Relaxed structures: Ti6CN5

Films of Ti6CN5 with (100) faces were cut to different thicknesses. Each has the bulk's composition, and bare surfaces. Indices refer to the conventional cell of the ordered crystal (C2/m). On the cubic axes of the simpler crystal in which C and N aren't told apart, (100) is of the type {110}. The in-plane lattice was held at the bulk's, and all atoms relaxed.

The (100) surface of Ti6CN5 (C2/m), 4.5 Å film, relaxed in PBE (VASP):
12
Lattice="4.2579 0 0 0 6.034 0 0 0 16.0138" pbc="T T F"
N 0 0.007 6.526
N 0 3.011 6.526
Ti 2.129 0.017 6.646
Ti 2.129 3.001 6.646
Ti 0 1.509 8.007
N 2.129 1.509 8.007
Ti 0 4.526 8.007
C 2.129 4.526 8.007
Ti 2.129 0.017 9.368
Ti 2.129 3.001 9.368
N 0 0.007 9.488
N 0 3.011 9.488

The (100) surface of Ti6CN5 (C2/m), 9.0 Å film, relaxed in PBE (VASP):
24
Lattice="4.2579 0 0 0 6.034 0 0 0 20.5374" pbc="T T F"
N 0 0.012 6.534
N 0 3.008 6.533
Ti 2.129 0.022 6.651
Ti 2.129 2.997 6.65
Ti 0 1.511 7.911
Ti 0 4.526 7.927
N 2.129 1.509 7.991
C 2.129 4.527 7.973
N 0 0.004 9.516
N 0 3.014 9.519
Ti 2.129 3.031 9.494
Ti 2.129 6.021 9.497
Ti 0 1.523 11.04
N 2.129 1.506 11.022
Ti 0 4.513 11.044
N 2.129 4.53 11.018
N 0 0.001 12.546
Ti 2.129 0 12.627
C 0 3.017 12.565
Ti 2.129 3.018 12.61
Ti 0 1.488 13.886
Ti 0 4.547 13.887
N 2.129 1.498 14.003
N 2.129 4.536 14.005

The (100) surface of Ti6CN5 (C2/m), 13.6 Å film, relaxed in PBE (VASP):
36
Lattice="4.2579 0 0 0 6.034 0 0 0 25.0611" pbc="T T F"
N 0 0.012 6.544
N 0 3.008 6.545
Ti 2.129 0.022 6.662
Ti 2.129 2.996 6.664
Ti 0 1.51 7.91
Ti 0 4.527 7.924
N 2.129 1.509 7.992
C 2.129 4.527 7.972
N 0 0.005 9.52
N 0 3.014 9.527
Ti 2.129 3.031 9.509
Ti 2.129 6.022 9.505
Ti 0 1.517 11.047
N 2.129 1.504 11.028
Ti 0 4.517 11.047
N 2.129 4.533 11.027
N 0 0.001 12.531
Ti 2.129 0.001 12.531
C 0 3.018 12.531
Ti 2.129 3.018 12.531
Ti 0 1.519 14.014
N 2.129 1.503 14.034
Ti 0 4.519 14.014
N 2.129 4.533 14.033
N 0 3.022 15.534
N 0 6.032 15.541
Ti 2.129 0.014 15.557
Ti 2.129 3.006 15.553
Ti 0 1.509 17.137
C 2.129 1.51 17.089
N 2.129 4.527 17.069
Ti 0 4.526 17.151
Ti 2.129 3.04 18.397
Ti 2.129 6.014 18.4
N 0 3.028 18.517
N 0 6.024 18.517
